Relaxed structures: Sc2Ge2O7

Biaxial strain was applied to Sc2Ge2O7 in the (100) plane. Positive strain is tensile. The atoms and the rest of the lattice relaxed, so that the only stress is the imposed one.

Sc2Ge2O7 (C2/m), relaxed in optB88-vdW (CP2K):
{"group": "C2/m", "cell": {"a": 6.659, "b": 8.72, "c": 4.95, "beta": 102.88}, "sites": [["Ge", "4i", 0.2361, 0, 0.4047], ["O", "2c", 0, 0, 0.5], ["O", "4i", 0.0869, 0.5, 0.2671], ["O", "8j", 0.2402, 0.1688, 0.2052], ["Sc", "4g", 0, 0.3086, 0]]}

Sc2Ge2O7 (C2/m), -3% biaxial strain in the (100) plane, relaxed in r2SCAN (our DFT code):
{"group": "C2/m", "cell": {"a": 6.721, "b": 8.44, "c": 4.773, "beta": 101.21}, "sites": [["Ge", "4i", 0.2375, 0, 0.4143], ["O", "2c", 0, 0, 0.5], ["O", "4i", 0.0897, 0.5, 0.263], ["O", "8j", 0.2436, 0.1708, 0.2125], ["Sc", "4g", 0, 0.3037, 0]]}

Sc2Ge2O7 (C2/m), -3% biaxial strain in the (100) plane, relaxed in PBEsol (our DFT code):
{"group": "C2/m", "cell": {"a": 6.681, "b": 8.453, "c": 4.781, "beta": 101.1}, "sites": [["Ge", "4i", 0.2398, 0, 0.4128], ["O", "2c", 0, 0, 0.5], ["O", "4i", 0.086, 0.5, 0.2624], ["O", "8j", 0.2437, 0.1721, 0.2111], ["Sc", "4g", 0, 0.3036, 0]]}

Sc2Ge2O7 (C2/m), -3% biaxial strain in the (100) plane, relaxed in optB88-vdW (CP2K):
{"group": "C2/m", "cell": {"a": 6.801, "b": 8.458, "c": 4.802, "beta": 101.29}, "sites": [["Ge", "4i", 0.2375, 0, 0.4155], ["O", "2c", 0, 0, 0.5], ["O", "4i", 0.0891, 0.5, 0.2599], ["O", "8j", 0.2454, 0.1726, 0.2131], ["Sc", "4g", 0, 0.3027, 0]]}

Sc2Ge2O7 (C2/m), -1.5% biaxial strain in the (100) plane, relaxed in r2SCAN (our DFT code):
{"group": "C2/m", "cell": {"a": 6.646, "b": 8.57, "c": 4.847, "beta": 102.01}, "sites": [["Ge", "4i", 0.237, 0, 0.4088], ["O", "2c", 0, 0, 0.5], ["O", "4i", 0.0887, 0.5, 0.2668], ["O", "8j", 0.241, 0.1687, 0.2084], ["Sc", "4g", 0, 0.3068, 0]]}

Sc2Ge2O7 (C2/m), -1.5% biaxial strain in the (100) plane, relaxed in optB88-vdW (CP2K):
{"group": "C2/m", "cell": {"a": 6.731, "b": 8.589, "c": 4.876, "beta": 102.14}, "sites": [["Ge", "4i", 0.2366, 0, 0.4099], ["O", "2c", 0, 0, 0.5], ["O", "4i", 0.0881, 0.5, 0.2636], ["O", "8j", 0.2427, 0.1706, 0.2091], ["Sc", "4g", 0, 0.3059, 0]]}

Sc2Ge2O7 (C2/m), +1.5% biaxial strain in the (100) plane, relaxed in r2SCAN (our DFT code):
{"group": "C2/m", "cell": {"a": 6.482, "b": 8.831, "c": 4.995, "beta": 103.2}, "sites": [["Ge", "4i", 0.2373, 0, 0.399], ["O", "2c", 0, 0, 0.5], ["O", "4i", 0.085, 0.5, 0.274], ["O", "8j", 0.2353, 0.1653, 0.201], ["Sc", "4g", 0, 0.3115, 0]]}

Sc2Ge2O7 (C2/m), +1.5% biaxial strain in the (100) plane, relaxed in optB88-vdW (CP2K):
{"group": "C2/m", "cell": {"a": 6.581, "b": 8.851, "c": 5.025, "beta": 103.49}, "sites": [["Ge", "4i", 0.2361, 0, 0.3998], ["O", "2c", 0, 0, 0.5], ["O", "4i", 0.0853, 0.5, 0.2703], ["O", "8j", 0.2376, 0.1672, 0.2013], ["Sc", "4g", 0, 0.3109, 0]]}

Sc2Ge2O7 (C2/m), +3% biaxial strain in the (100) plane, relaxed in r2SCAN (our DFT code):
{"group": "C2/m", "cell": {"a": 6.386, "b": 8.962, "c": 5.068, "beta": 103.46}, "sites": [["Ge", "4i", 0.2389, 0, 0.3946], ["O", "2c", 0, 0, 0.5], ["O", "4i", 0.0818, 0.5, 0.2777], ["O", "8j", 0.2323, 0.164, 0.1979], ["Sc", "4g", 0, 0.313, 0]]}

Sc2Ge2O7 (C2/m), +3% biaxial strain in the (100) plane, relaxed in PBEsol (our DFT code):
{"group": "C2/m", "cell": {"a": 6.31, "b": 8.975, "c": 5.077, "beta": 102.86}, "sites": [["Ge", "4i", 0.2434, 0, 0.3924], ["O", "2c", 0, 0, 0.5], ["O", "4i", 0.0757, 0.5, 0.2779], ["O", "8j", 0.2313, 0.1657, 0.196], ["Sc", "4g", 0, 0.3122, 0]]}

Sc2Ge2O7 (C2/m), +3% biaxial strain in the (100) plane, relaxed in optB88-vdW (CP2K):
{"group": "C2/m", "cell": {"a": 6.498, "b": 8.982, "c": 5.099, "beta": 103.92}, "sites": [["Ge", "4i", 0.2367, 0, 0.3954], ["O", "2c", 0, 0, 0.5], ["O", "4i", 0.0823, 0.5, 0.2738], ["O", "8j", 0.2344, 0.1657, 0.1975], ["Sc", "4g", 0, 0.3128, 0]]}

Sc2Ge2O7 (C2/m), +3% biaxial strain in the (100) plane, other dimensions held, relaxed in r2SCAN (our DFT code):
{"group": "C2/m", "cell": {"a": 6.576, "b": 8.962, "c": 5.069, "beta": 103.04}, "sites": [["Ge", "4i", 0.2352, 0, 0.3985], ["O", "2c", 0, 0, 0.5], ["O", "4i", 0.088, 0.5, 0.2764], ["O", "8j", 0.2338, 0.1629, 0.198], ["Sc", "4g", 0, 0.3125, 0]]}

Sc2Ge2O7 (C2/m), +3% biaxial strain in the (100) plane, other dimensions held, relaxed in PBEsol (our DFT code):
{"group": "C2/m", "cell": {"a": 6.524, "b": 8.975, "c": 5.077, "beta": 102.81}, "sites": [["Ge", "4i", 0.2384, 0, 0.3964], ["O", "2c", 0, 0, 0.5], ["O", "4i", 0.0828, 0.5, 0.2765], ["O", "8j", 0.2332, 0.1642, 0.1953], ["Sc", "4g", 0, 0.312, 0]]}

Sc2Ge2O7 (C2/m), +3% biaxial strain in the (100) plane, other dimensions held, relaxed in optB88-vdW (CP2K):
{"group": "C2/m", "cell": {"a": 6.668, "b": 8.982, "c": 5.099, "beta": 103.24}, "sites": [["Ge", "4i", 0.2344, 0, 0.3991], ["O", "2c", 0, 0, 0.5], ["O", "4i", 0.0879, 0.5, 0.2722], ["O", "8j", 0.2356, 0.1649, 0.1976], ["Sc", "4g", 0, 0.312, 0]]}
